In3PbBi (P21/m)

In3PbBi was derived from In3SnBi (P21/m) by replacing Sn by Pb.

The geometry is from PBEsol (our DFT code, 420 eV cutoff) under symmetry constraints. Values from the hybrid HSE06 (our DFT code) and r2SCAN (our DFT code) follow a separate relaxation.

Computing times, on virtual CPUs of a shared AMD EPYC server
Method | k-points | One run
PBEsol (our DFT code) | 7×6×3 | 61 s on 1 CPU
r2SCAN (our DFT code) | 7×6×3 | 61 s on 1 CPU
MS0 (VASP) | 7×6×3 | not given
mBEEF (VASP) | 7×6×3 | not given
HSE06 (our DFT code) | 7×6×3 | 2.3 min on 8 CPUs
One run is the wall time to compute the 10-atom cell from scratch, at fixed geometry with those k-points, plus any analysis of its bands, orbitals and charges, which differs between methods.

HSE06 tends to make a metal's bands too wide and its moments too large, so a GGA is often nearer to measurement. The density of states is a broadened average over interpolated bands, and can be 20% or more from the value at the Fermi level itself.

The crystal is monoclinic (P21/m). Its primitive cell in JSON:
{"lattice_angstrom": [[4.8546, 0.0, -0.0781], [0.0, 4.8985, 0.0], [-2.523, 0.0, 11.7556]], "species": ["In", "In", "In", "In", "In", "In", "Pb", "Pb", "Bi", "Bi"], "fractional": [[0.0491, 0.25, 0.097], [0.9509, 0.75, 0.903], [0.6416, 0.25, 0.2976], [0.3584, 0.75, 0.7024], [0.8432, 0.25, 0.7006], [0.1568, 0.75, 0.2994], [0.2393, 0.25, 0.485], [0.7607, 0.75, 0.515], [0.4359, 0.25, 0.8858], [0.5641, 0.75, 0.1142]]}

At 0 K, PBEsol finds no imaginary vibration at the zone centre. The machine-learned potential MACE-MPA-0 relaxes the crystal into a higher symmetry, or very nearly so.

Property | Method and value
Formation energy (eV/atom) | PBEsol gives 0.009, HSE06 gives 0.011, r2SCAN gives 0.019
Volume per atom (Å³) | PBEsol gives 27.86, HSE06 gives 29.27, r2SCAN gives 29.60
Density of states at E_F (states/eV per atom) | PBEsol gives 0.43, HSE06 gives 0.26, r2SCAN gives 0.27
Highest phonon at Γ (cm⁻¹) | PBEsol gives 99

It has no band gap in PBEsol. It has none in HSE06 either. With 9×8×4 k-points in place of 7×6×3, PBEsol gives a density of states at E_F of 0.47 states/eV per atom.